Relaxed structures: Ga5AlN6

In Ga5AlN6, one Ga atom in 20 (site 5 of 5) was replaced by Ge, Cd or Pb. All runs used one cell of 48 atoms, in which the atoms and the lattice relaxed.

Ga5AlN6 (P3m1), relaxed in r2SCAN+rVV10:
{"group": "P3m1", "cell": {"a": 3.164, "c": 15.433}, "sites": [["Al", "1a", 0, 0, 0.4993], ["Ga", "1a", 0, 0, 0.1675], ["Ga", "1a", 0, 0, 0.8317], ["Ga", "1c", "2/3", "1/3", 0.3356], ["Ga", "1c", "2/3", "1/3", 0.6639], ["Ga", "1c", "2/3", "1/3", 0.9996], ["N", "1a", 0, 0, 0.2939], ["N", "1a", 0, 0, 0.6217], ["N", "1a", 0, 0, 0.9581], ["N", "1c", "2/3", "1/3", 0.126], ["N", "1c", "2/3", "1/3", 0.4624], ["N", "1c", "2/3", "1/3", 0.7902]]}

Ge substituting for Ga (site 5 of 5) in Ga5AlN6 (P3m1), 1 in 20, relaxed in r2SCAN:
{"group": "P3m1", "cell": {"a": 6.353, "c": 15.519}, "sites": [["Al", "1c", "2/3", "1/3", 0.4992], ["Al", "3d", 0.1667, 0.3335, 0.4994], ["Ga", "1a", 0, 0, 0.3363], ["Ga", "1a", 0, 0, 0.6628], ["Ga", "1c", "2/3", "1/3", 0.1692], ["Ga", "1c", "2/3", "1/3", 0.8312], ["Ga", "3d", 0.1667, 0.3333, 0.8299], ["Ga", "3d", 0.1677, 0.3355, 0.1685], ["Ga", "3d", 0.5, 0, 0.3362], ["Ga", "3d", 0.5002, 0.0003, 0.6631], ["Ga", "3d", 0.5012, 0.0024, 0.0009], ["Ge", "1a", 0, 0, 0.9995], ["N", "1a", 0, 0, 0.1229], ["N", "1a", 0, 0, 0.4627], ["N", "1a", 0, 0, 0.7894], ["N", "1c", "2/3", "1/3", 0.2948], ["N", "1c", "2/3", "1/3", 0.6212], ["N", "1c", "2/3", "1/3", 0.9579], ["N", "3d", 0.0002, 0.5001, 0.4626], ["N", "3d", 0.1634, 0.3269, 0.9586], ["N", "3d", 0.1664, 0.3328, 0.294], ["N", "3d", 0.1668, 0.3335, 0.6214], ["N", "3d", 0.5002, 0.0003, 0.79], ["N", "3d", 0.5002, 0.0004, 0.1264]]}

Ge substituting for Ga (site 5 of 5) in Ga5AlN6 (P3m1), 1 in 20, relaxed in PBE:
{"group": "P3m1", "cell": {"a": 6.419, "c": 15.689}, "sites": [["Al", "1c", "2/3", "1/3", 0.4992], ["Al", "3d", 0.1667, 0.3335, 0.4993], ["Ga", "1a", 0, 0, 0.3365], ["Ga", "1a", 0, 0, 0.6625], ["Ga", "1c", "2/3", "1/3", 0.1694], ["Ga", "1c", "2/3", "1/3", 0.8311], ["Ga", "3d", 0.1666, 0.3333, 0.8297], ["Ga", "3d", 0.1678, 0.3355, 0.1687], ["Ga", "3d", 0.5, 0, 0.3364], ["Ga", "3d", 0.5001, 0.0003, 0.6628], ["Ga", "3d", 0.5013, 0.0027, 0.001], ["Ge", "1a", 0, 0, 0.9995], ["N", "1a", 0, 0, 0.1231], ["N", "1a", 0, 0, 0.463], ["N", "1a", 0, 0, 0.7892], ["N", "1c", "2/3", "1/3", 0.295], ["N", "1c", "2/3", "1/3", 0.6209], ["N", "1c", "2/3", "1/3", 0.9578], ["N", "3d", 0.0002, 0.5001, 0.4629], ["N", "3d", 0.1637, 0.3274, 0.9585], ["N", "3d", 0.1664, 0.3328, 0.2942], ["N", "3d", 0.1668, 0.3335, 0.6211], ["N", "3d", 0.5002, 0.0003, 0.7898], ["N", "3d", 0.5002, 0.0005, 0.1265]]}

Ge substituting for Ga (site 5 of 5) in Ga5AlN6 (P3m1), 1 in 20, relaxed in r2SCAN+rVV10:
{"group": "P3m1", "cell": {"a": 6.34, "c": 15.49}, "sites": [["Al", "1c", "2/3", "1/3", 0.4992], ["Al", "3d", 0.1667, 0.3335, 0.4994], ["Ga", "1a", 0, 0, 0.3363], ["Ga", "1a", 0, 0, 0.6629], ["Ga", "1c", "2/3", "1/3", 0.1691], ["Ga", "1c", "2/3", "1/3", 0.8312], ["Ga", "3d", 0.1667, 0.3334, 0.8299], ["Ga", "3d", 0.1677, 0.3354, 0.1685], ["Ga", "3d", 0.5, 0, 0.3361], ["Ga", "3d", 0.5002, 0.0003, 0.6632], ["Ga", "3d", 0.5011, 0.0023, 0.0008], ["Ge", "1a", 0, 0, 0.9995], ["N", "1a", 0, 0, 0.1229], ["N", "1a", 0, 0, 0.4627], ["N", "1a", 0, 0, 0.7895], ["N", "1c", "2/3", "1/3", 0.2947], ["N", "1c", "2/3", "1/3", 0.6213], ["N", "1c", "2/3", "1/3", 0.9579], ["N", "3d", 0.0002, 0.5001, 0.4626], ["N", "3d", 0.1635, 0.3269, 0.9586], ["N", "3d", 0.1664, 0.3328, 0.2939], ["N", "3d", 0.1668, 0.3335, 0.6215], ["N", "3d", 0.5002, 0.0003, 0.79], ["N", "3d", 0.5002, 0.0004, 0.1263]]}

Cd substituting for Ga (site 5 of 5) in Ga5AlN6 (P3m1), 1 in 20, relaxed in r2SCAN:
{"group": "P3m1", "cell": {"a": 6.361, "c": 15.585}, "sites": [["Al", "1c", "2/3", "1/3", 0.4994], ["Al", "3d", 0.1663, 0.3325, 0.4991], ["Cd", "1a", 0, 0, 0.0044], ["Ga", "1a", 0, 0, 0.3353], ["Ga", "1a", 0, 0, 0.6631], ["Ga", "1c", "2/3", "1/3", 0.1682], ["Ga", "1c", "2/3", "1/3", 0.8301], ["Ga", "3d", 0.0003, 0.5001, 0.9999], ["Ga", "3d", 0.1679, 0.3359, 0.1713], ["Ga", "3d", 0.1685, 0.3371, 0.8286], ["Ga", "3d", 0.5002, 0.0005, 0.3376], ["Ga", "3d", 0.5004, 0.0008, 0.6619], ["N", "1a", 0, 0, 0.1421], ["N", "1a", 0, 0, 0.4622], ["N", "1a", 0, 0, 0.7895], ["N", "1c", "2/3", "1/3", 0.2945], ["N", "1c", "2/3", "1/3", 0.6204], ["N", "1c", "2/3", "1/3", 0.9573], ["N", "3d", 0.0007, 0.5004, 0.1262], ["N", "3d", 0.1664, 0.3328, 0.6208], ["N", "3d", 0.1683, 0.3365, 0.2969], ["N", "3d", 0.1803, 0.3605, 0.9519], ["N", "3d", 0.5003, 0.0005, 0.4633], ["N", "3d", 0.501, 0.002, 0.787]]}

Cd substituting for Ga (site 5 of 5) in Ga5AlN6 (P3m1), 1 in 20, relaxed in PBE:
{"group": "P3m1", "cell": {"a": 6.427, "c": 15.753}, "sites": [["Al", "1c", "2/3", "1/3", 0.4994], ["Al", "3d", 0.1663, 0.3326, 0.4991], ["Cd", "1a", 0, 0, 0.0044], ["Ga", "1a", 0, 0, 0.3357], ["Ga", "1a", 0, 0, 0.6628], ["Ga", "1c", "2/3", "1/3", 0.1684], ["Ga", "1c", "2/3", "1/3", 0.8299], ["Ga", "3d", 0.0003, 0.5002, 0], ["Ga", "3d", 0.1678, 0.3357, 0.1714], ["Ga", "3d", 0.1685, 0.3371, 0.8286], ["Ga", "3d", 0.5002, 0.0004, 0.3378], ["Ga", "3d", 0.5004, 0.0008, 0.6616], ["N", "1a", 0, 0, 0.1417], ["N", "1a", 0, 0, 0.4625], ["N", "1a", 0, 0, 0.7893], ["N", "1c", "2/3", "1/3", 0.2947], ["N", "1c", "2/3", "1/3", 0.6201], ["N", "1c", "2/3", "1/3", 0.9572], ["N", "3d", 0.0007, 0.5004, 0.1263], ["N", "3d", 0.1664, 0.3328, 0.6205], ["N", "3d", 0.1682, 0.3364, 0.297], ["N", "3d", 0.18, 0.3599, 0.9519], ["N", "3d", 0.5003, 0.0005, 0.4636], ["N", "3d", 0.501, 0.002, 0.7869]]}

Cd substituting for Ga (site 5 of 5) in Ga5AlN6 (P3m1), 1 in 20, relaxed in r2SCAN+rVV10:
{"group": "P3m1", "cell": {"a": 6.348, "c": 15.556}, "sites": [["Al", "1c", "2/3", "1/3", 0.4994], ["Al", "3d", 0.1663, 0.3325, 0.4991], ["Cd", "1a", 0, 0, 0.0045], ["Ga", "1a", 0, 0, 0.3352], ["Ga", "1a", 0, 0, 0.6631], ["Ga", "1c", "2/3", "1/3", 0.1682], ["Ga", "1c", "2/3", "1/3", 0.8302], ["Ga", "3d", 0.0002, 0.5001, 0], ["Ga", "3d", 0.168, 0.336, 0.1713], ["Ga", "3d", 0.1685, 0.337, 0.8287], ["Ga", "3d", 0.5003, 0.0005, 0.3376], ["Ga", "3d", 0.5004, 0.0008, 0.6619], ["N", "1a", 0, 0, 0.1421], ["N", "1a", 0, 0, 0.4621], ["N", "1a", 0, 0, 0.7895], ["N", "1c", "2/3", "1/3", 0.2944], ["N", "1c", "2/3", "1/3", 0.6204], ["N", "1c", "2/3", "1/3", 0.9573], ["N", "3d", 0.0007, 0.5004, 0.1261], ["N", "3d", 0.1664, 0.3328, 0.6208], ["N", "3d", 0.1683, 0.3366, 0.2968], ["N", "3d", 0.1802, 0.3604, 0.9519], ["N", "3d", 0.5003, 0.0005, 0.4633], ["N", "3d", 0.501, 0.0021, 0.7871]]}

Pb substituting for Ga (site 5 of 5) in Ga5AlN6 (P3m1), 1 in 20, relaxed in r2SCAN:
{"group": "P3m1", "cell": {"a": 6.385, "c": 15.629}, "sites": [["Al", "1c", "2/3", "1/3", 0.4997], ["Al", "3d", 0.1661, 0.3322, 0.4993], ["Ga", "1a", 0, 0, 0.3354], ["Ga", "1a", 0, 0, 0.6628], ["Ga", "1c", "2/3", "1/3", 0.1682], ["Ga", "1c", "2/3", "1/3", 0.8293], ["Ga", "3d", 0.0011, 0.5005, 0.9988], ["Ga", "3d", 0.1692, 0.3383, 0.8263], ["Ga", "3d", 0.1701, 0.3401, 0.1735], ["Ga", "3d", 0.5005, 0.001, 0.3387], ["Ga", "3d", 0.5006, 0.0012, 0.6612], ["N", "1a", 0, 0, 0.1494], ["N", "1a", 0, 0, 0.4621], ["N", "1a", 0, 0, 0.7891], ["N", "1c", "2/3", "1/3", 0.2947], ["N", "1c", "2/3", "1/3", 0.62], ["N", "1c", "2/3", "1/3", 0.9572], ["N", "3d", 0.0013, 0.5006, 0.1261], ["N", "3d", 0.1663, 0.3326, 0.6206], ["N", "3d", 0.169, 0.3379, 0.2982], ["N", "3d", 0.1821, 0.3641, 0.9501], ["N", "3d", 0.5004, 0.0008, 0.4638], ["N", "3d", 0.5014, 0.0028, 0.786], ["Pb", "1a", 0, 0, 0.0041]]}

Pb substituting for Ga (site 5 of 5) in Ga5AlN6 (P3m1), 1 in 20, relaxed in PBE:
{"group": "P3m1", "cell": {"a": 6.454, "c": 15.795}, "sites": [["Al", "1c", "2/3", "1/3", 0.4997], ["Al", "3d", 0.1662, 0.3323, 0.4993], ["Ga", "1a", 0, 0, 0.3359], ["Ga", "1a", 0, 0, 0.6625], ["Ga", "1c", "2/3", "1/3", 0.1686], ["Ga", "1c", "2/3", "1/3", 0.8292], ["Ga", "3d", 0.0007, 0.5004, 0.9991], ["Ga", "3d", 0.1692, 0.3384, 0.8262], ["Ga", "3d", 0.17, 0.34, 0.1734], ["Ga", "3d", 0.5005, 0.0009, 0.3388], ["Ga", "3d", 0.5006, 0.0012, 0.6609], ["N", "1a", 0, 0, 0.1477], ["N", "1a", 0, 0, 0.4626], ["N", "1a", 0, 0, 0.789], ["N", "1c", "2/3", "1/3", 0.295], ["N", "1c", "2/3", "1/3", 0.6198], ["N", "1c", "2/3", "1/3", 0.9572], ["N", "3d", 0.0011, 0.5005, 0.1263], ["N", "3d", 0.1663, 0.3327, 0.6204], ["N", "3d", 0.1687, 0.3374, 0.2982], ["N", "3d", 0.1821, 0.3642, 0.9504], ["N", "3d", 0.5003, 0.0007, 0.4641], ["N", "3d", 0.5014, 0.0027, 0.786], ["Pb", "1a", 0, 0, 0.0034]]}

Pb substituting for Ga (site 5 of 5) in Ga5AlN6 (P3m1), 1 in 20, relaxed in r2SCAN+rVV10:
{"group": "P3m1", "cell": {"a": 6.371, "c": 15.6}, "sites": [["Al", "1c", "2/3", "1/3", 0.4998], ["Al", "3d", 0.1661, 0.3322, 0.4993], ["Ga", "1a", 0, 0, 0.3352], ["Ga", "1a", 0, 0, 0.6629], ["Ga", "1c", "2/3", "1/3", 0.1682], ["Ga", "1c", "2/3", "1/3", 0.8294], ["Ga", "3d", 0.001, 0.5005, 0.9988], ["Ga", "3d", 0.1691, 0.3383, 0.8263], ["Ga", "3d", 0.1702, 0.3403, 0.1734], ["Ga", "3d", 0.5005, 0.001, 0.3387], ["Ga", "3d", 0.5006, 0.0012, 0.6612], ["N", "1a", 0, 0, 0.1495], ["N", "1a", 0, 0, 0.462], ["N", "1a", 0, 0, 0.7891], ["N", "1c", "2/3", "1/3", 0.2946], ["N", "1c", "2/3", "1/3", 0.6201], ["N", "1c", "2/3", "1/3", 0.9572], ["N", "3d", 0.0012, 0.5006, 0.126], ["N", "3d", 0.1663, 0.3326, 0.6207], ["N", "3d", 0.169, 0.338, 0.2982], ["N", "3d", 0.182, 0.364, 0.9501], ["N", "3d", 0.5004, 0.0008, 0.4638], ["N", "3d", 0.5014, 0.0029, 0.7861], ["Pb", "1a", 0, 0, 0.0042]]}
